Trigonal TiMo3CN3 from first principles

TiMo3CN3 was modelled from WMo3N4 (P-6m2; itself made from MoN by substitution) by replacing W by Ti, then replacing 25% of the N by C in an ordered pattern.

GPAW relaxed the cell in PBEsol, with GPAW's PBE PAW data sets, plane waves to 850 eV, Gaussian smearing of 0.1 eV. That geometry also served for r2SCAN (our DFT code). A copy was also relaxed with the machine-learned potential MACE-MPA-0.

Computing times, on virtual CPUs of a shared Intel Xeon (Granite Rapids) server
Method | k-points | One run
PBEsol (GPAW) | 14×14×3 | not given
r2SCAN (our DFT code) | 14×14×3 | 3.3 min on 1 CPU
HSEsol (our DFT code) | 8×8×2 | 3.3 min on 2 CPUs
MACE-MPA-0 | n/a | under 1 s on 1 CPU
One run is the wall time to compute the 8-atom cell from scratch, at fixed geometry with those k-points, plus any analysis of its bands, orbitals and charges, which differs between methods.

The formation energy's elemental references include diamond-cubic C. The spins were started parallel, and another order may lie lower.

{"space_group": "P3m1 (No. 156)", "abc_angstrom": [2.851, 2.851, 11.232], "angles": [90, 90, 120], "sites": [["C", "1b", 0.3333, 0.6667, 0.1258], ["N", "1c", 0.6667, 0.3333, 0.3826], ["N", "1c", 0.6667, 0.3333, 0.6205], ["N", "1b", 0.3333, 0.6667, 0.8737], ["Mo", "1a", 0, 0, 0.5006], ["Mo", "1a", 0, 0, 0.2463], ["Mo", "1a", 0, 0, 0.7521], ["Ti", "1a", 0, 0, 0.9983]]}

At 0 K, MACE-MPA-0 finds no imaginary vibration in a supercell of 32 atoms. Its PBEsol energy of mixing from TiMo3N4 and TiMo3C4 in the P-6m2 structure is +38 meV/atom.

Property | PBEsol | MACE-MPA-0 | r2SCAN
Formation energy (eV/atom) | −0.653 | −0.508 | n/a
Spin moment per atom (μB) | 0.07 | n/a | 0.09
Volume per atom (Å³) | 9.88 | 10.13 | n/a
Bulk modulus (GPa) | n/a | 347 | n/a

It has no band gap in PBEsol, and the states at the Fermi level are mainly Mo d and Ti d.